Y2PdTe (R3m)

The starting structure is a calculated one from the Alexandria database (agm005107404).

How was it computed?
Our DFT code relaxed the cell in r2SCAN, with our DFT code's soft PAW datasets, plane waves to 500 eV, Gaussian smearing of 0.1 eV. A copy was also relaxed with the hybrid HSE06 (our DFT code).

Computing times, on virtual CPUs of a shared AMD EPYC server
Method | k-points | One run
r2SCAN (our DFT code) | 11×11×11 | 87 s on 1 CPU
r2SCAN+SOC (our DFT code) | 11×11×11 | 98 s on 6 CPUs
OFR2 (VASP) | 11×11×11 | not given
HSE12 (our DFT code) | 9×9×9 | 56 s on 8 CPUs
HSE06 (our DFT code) | 9×9×9 | 50 s on 8 CPUs
One run is the wall time to compute the 4-atom cell from scratch, at fixed geometry with those k-points, plus any analysis of its bands, orbitals and charges, which differs between methods.

The plasma energy is the unscreened one, from the bands' slopes on the Fermi surface, which was sampled on a fine grid of its own, and not on the k-mesh. It is not the plasmon's energy, which is shifted by transitions between bands. Among metals that have been measured, Drude fits to optical data mostly come within 10% of such values for simple and noble metals. They are up to about 40% lower for transition metals and their compounds, and lower still for strongly correlated ones. The mean over directions is a root mean square. The resistivity is only the part that phonons cause in a perfect, ordered crystal, by the Boltzmann equation with harmonic phonons and no thermal expansion. In tests, half of 74 compounds measured 1.1 to 2 times r2SCAN's value, or 1.2 to 2.1 times PBEsol's, in part from their defects. A quarter measured more, carbides often several times as much, and a few about a third less than was computed. The mean over directions is the inverse of the mean conductivity, and is near a polycrystal's value. HSE06 tends to make a metal's bands too wide and its moments too large, so a GGA is often nearer to measurement.

Where are the atoms?
The crystal is trigonal, R3m (No. 160, hexagonal axes), with a = 4.187 Å, c = 21.649 Å. Its sites are Y 3a (0, 0, 0.9995), 3a (0, 0, 0.1931); Pd 3a (0, 0, 0.5951); Te 3a (0, 0, 0.4293).

What does the calculation predict?
Method | Formation energy (eV/atom) | Volume per atom (Å³) | Resistivity from phonons at 300 K (mean over directions), in μΩ cm | Drude plasma energy (mean over directions), in eV
r2SCAN | −1.198 | 27.39 | 67.2 | 2.27
HSE06 | −1.248 | 27.33 | n/a | n/a

It has no band gap in r2SCAN. It has none in HSE12 or HSE06 either.

What is known of its stability?
At 0 K, r2SCAN finds no imaginary vibration in a supercell of 256 atoms.